Computed properties of Hf2V2Si3Ge (Pm)

This crystal was derived from Hf2Ti2Si3Ge (Pm; itself made from TiSi by substitution) by replacing Ti by V.

Structure relaxed by PBEsol in the program VASP. Relaxed separately: the machine-learned potential SevenNet-l3i5.

Computing times, on virtual CPUs of a shared server
Method | k-points | One run
PBEsol (VASP) | 8×10×5 | 3.2 min on 4 CPUs
SevenNet-l3i5 | n/a | under 1 s on 1 CPU
One run is the wall time to compute the 8-atom cell from scratch, at fixed geometry with those k-points, plus any analysis of its bands, orbitals and charges, which differs between methods.

The density of states is a broadened average over interpolated bands, and can be 20% or more from the value at the Fermi level itself.

The crystal is monoclinic (Pm). Its primitive cell in JSON:
{"lattice_angstrom": [[4.9301, 0.0, 0.947], [0.0, 3.6255, 0.0], [1.2278, 0.0, 7.0788]], "species": ["Si", "Si", "Si", "V", "V", "Ge", "Hf", "Hf"], "fractional": [[0.5347, 0.0, 0.7907], [0.8623, 0.5, 0.7098], [0.8762, 0.5, 0.2054], [0.4102, 0.5, 0.5894], [0.4181, 0.5, 0.0529], [0.524, 0.0, 0.2934], [0.9791, 0.0, 0.4322], [0.9893, 0.0, 0.9262]]}

Property | Method and value
Formation energy (eV/atom) | PBEsol gives −0.522, SevenNet-l3i5 gives −0.496
Volume per atom (Å³) | PBEsol gives 15.29, SevenNet-l3i5 gives 15.74
Bulk modulus (GPa) | SevenNet-l3i5 gives 139
Density of states at E_F (states/eV per atom) | PBEsol gives 0.68

It has no band gap in PBEsol, and the states at the Fermi level are mainly V d.

At 0 K, SevenNet-l3i5 finds no imaginary vibration in a supercell of 32 atoms.